Relaxed structures: CdHg4SSe4

Films of CdHg4SSe4 were cut with (010) or (100) faces. Each has the bulk's composition, and bare surfaces. Indices refer to the conventional cell of the ordered crystal (Imm2). On the tetragonal axes of the simpler crystal in which S and Se aren't told apart, (010) is of the type {100} and (100) is of the type {100}. The in-plane lattice was held at the bulk's, and all atoms relaxed.

CdHg4SSe4 (Imm2), relaxed in r2SCAN:
{"group": "Imm2", "cell": {"a": 4.342, "b": 4.343, "c": 30.433}, "sites": [["Cd", "2a", 0, 0, 0.5021], ["Hg", "2a", 0, 0, 0.1034], ["Hg", "2a", 0, 0, 0.2981], ["Hg", "2a", 0, 0, 0.6957], ["Hg", "2a", 0, 0, 0.9006], ["S", "2b", 0, 0.5, 0.6496], ["Se", "2b", 0, 0.5, 0.0522], ["Se", "2b", 0, 0.5, 0.2469], ["Se", "2b", 0, 0.5, 0.452], ["Se", "2b", 0, 0.5, 0.8494]]}

The (010) surface of CdHg4SSe4 (Imm2), 8.6 Å film, relaxed in r2SCAN:
40
Lattice="30.4308 0 0 0 4.3422 0 0 0 19.4632" pbc="T T F"
Se 16.827 0 6.155
Se 4.662 0 6.286
S 10.796 0 6.299
Se 23.122 0 6.259
Se 28.913 0 6.324
Hg 11.847 2.171 7.025
Hg 17.978 2.171 7.036
Hg 5.844 2.171 7.189
Hg 24.227 2.171 7.245
Cd 30.034 2.171 7.207
Hg 21.308 0 8.104
Hg 9.168 0 8.184
Hg 3.02 0 8.287
Cd 15.265 0 8.251
Hg 27.323 0 8.402
Se 13.823 2.171 8.725
Se 19.926 2.171 8.773
Se 1.591 2.171 8.892
Se 7.802 2.171 8.875
S 26.044 2.171 8.939
S 10.829 0 10.525
Se 16.806 0 10.571
Se 23.018 0 10.589
Se 4.711 0 10.69
Se 29.039 0 10.738
Hg 12.108 2.171 11.062
Cd 0.05 2.171 11.212
Hg 18.236 2.171 11.177
Hg 24.383 2.171 11.28
Hg 6.093 2.171 11.359
Hg 9.012 0 12.218
Cd 14.819 0 12.256
Hg 21.059 0 12.275
Hg 2.763 0 12.427
Hg 27.062 0 12.439
Se 13.698 2.171 13.14
Se 7.907 2.171 13.204
Se 19.878 2.171 13.177
S 26.011 2.171 13.164
Se 1.612 2.171 13.308

The (010) surface of CdHg4SSe4 (Imm2), 8.6 Å film, relaxed in PBEsol:
40
Lattice="30.1557 0 0 0 4.3078 0 0 0 19.4632" pbc="T T F"
Se 16.656 0 6.179
Se 4.596 0 6.302
S 10.662 0 6.336
Se 22.89 0 6.291
Se 28.634 0 6.349
Hg 11.713 2.154 7.022
Hg 17.806 2.154 7.046
Hg 5.777 2.154 7.17
Hg 24.004 2.154 7.24
Cd 29.768 2.154 7.212
Hg 21.169 0 8.219
Hg 9.133 0 8.298
Cd 15.145 0 8.294
Hg 3.038 0 8.365
Hg 27.124 0 8.473
Se 13.687 2.154 8.712
Se 19.736 2.154 8.777
Se 1.578 2.154 8.89
Se 7.711 2.154 8.871
S 25.808 2.154 8.929
S 10.73 0 10.534
Se 16.656 0 10.573
Se 22.788 0 10.592
Se 4.658 0 10.686
Se 28.764 0 10.752
Hg 12.046 2.154 10.991
Hg 18.116 2.154 11.098
Cd 0.067 2.154 11.169
Hg 6.091 2.154 11.244
Hg 24.211 2.154 11.165
Hg 8.926 0 12.223
Cd 14.69 0 12.252
Hg 20.855 0 12.293
Hg 2.729 0 12.417
Hg 26.791 0 12.441
Se 13.556 2.154 13.114
S 25.739 2.154 13.127
Se 7.812 2.154 13.172
Se 19.674 2.154 13.162
Se 1.578 2.154 13.284

The (100) surface of CdHg4SSe4 (Imm2), 8.6 Å film, relaxed in r2SCAN:
40
Lattice="4.3434 0 0 0 30.4308 0 0 0 19.4617" pbc="T T F"
Se 0 19.596 6.144
Se 0 1.405 6.221
Se 0 7.588 6.317
Se 0 13.476 6.275
S 0 25.758 6.357
Cd 2.172 0.299 7.127
Hg 2.172 18.45 7.087
Hg 2.172 24.696 7.079
Hg 2.172 6.415 7.222
Hg 2.172 12.358 7.189
Hg 0 21.334 8.06
Hg 0 3.084 8.207
Hg 0 9.234 8.328
Cd 0 15.112 8.318
Hg 0 27.323 8.298
Se 2.172 16.543 8.832
Se 2.172 22.704 8.757
Se 2.172 28.769 8.832
Se 2.172 4.447 8.909
S 2.172 10.504 8.881
Se 0 1.327 10.63
Se 0 13.553 10.63
Se 0 19.662 10.553
S 0 25.719 10.581
Se 0 7.489 10.705
Hg 2.172 24.449 11.134
Cd 2.172 30.327 11.144
Hg 2.172 12.107 11.163
Hg 2.172 18.299 11.254
Hg 2.172 6.118 11.402
Hg 0 21.631 12.24
Cd 0 15.515 12.335
Hg 0 27.574 12.273
Hg 0 3.234 12.375
Hg 0 9.481 12.383
S 2.172 10.543 13.105
Se 2.172 22.803 13.144
Se 2.172 16.62 13.241
Se 2.172 28.691 13.187
Se 2.172 4.381 13.317

The (100) surface of CdHg4SSe4 (Imm2), 8.6 Å film, relaxed in PBEsol:
40
Lattice="4.3088 0 0 0 30.1557 0 0 0 19.4617" pbc="T T F"
Se 0 19.456 6.178
Se 0 1.417 6.255
Se 0 7.54 6.337
Se 0 13.374 6.301
S 0 25.552 6.38
Cd 2.154 0.292 7.13
Hg 2.154 18.303 7.078
Hg 2.154 24.495 7.066
Hg 2.154 6.365 7.207
Hg 2.154 12.252 7.201
Hg 0 21.088 8.184
Hg 0 2.998 8.31
Hg 0 9.093 8.417
Cd 0 14.959 8.364
Hg 0 27.033 8.381
Se 2.154 16.408 8.823
Se 2.154 22.52 8.75
Se 2.154 28.507 8.831
Se 2.154 4.42 8.904
S 2.154 10.407 8.872
Se 0 1.33 10.638
Se 0 13.429 10.631
Se 0 19.498 10.558
S 0 25.485 10.589
Se 0 7.442 10.712
Hg 2.154 24.17 11.045
Hg 2.154 11.955 11.081
Cd 2.154 30.036 11.098
Hg 2.154 18.075 11.151
Hg 2.154 6.01 11.278
Cd 0 15.37 12.331
Hg 0 21.443 12.254
Hg 0 27.33 12.261
Hg 0 3.226 12.383
Hg 0 9.417 12.395
S 2.154 10.475 13.082
Se 2.154 22.618 13.125
Se 2.154 16.494 13.207
Se 2.154 28.452 13.16
Se 2.154 4.378 13.284
